Relaxed structures: MgAgSb

In MgAgSb, every Ag atom was replaced by Ni or Pt. Each began in the structure of MgAgSb, and the atoms and the lattice relaxed within its symmetry.

MgPtSb (F-43m), held on the lattice of MgAgSb, relaxed in PBEsol (Quantum ESPRESSO):
{"group": "F-43m", "cell": {"a": 6.473}, "sites": [["Mg", "4b", 0, 0, 0.5], ["Pt", "4c", 0.25, 0.25, 0.25], ["Sb", "4a", 0, 0, 0]]}

MgPtSb (F-43m), held on the lattice of MgAgSb, relaxed in LDA (VASP):
{"group": "F-43m", "cell": {"a": 6.411}, "sites": [["Mg", "4b", 0, 0, 0.5], ["Pt", "4c", 0.25, 0.25, 0.25], ["Sb", "4a", 0, 0, 0]]}
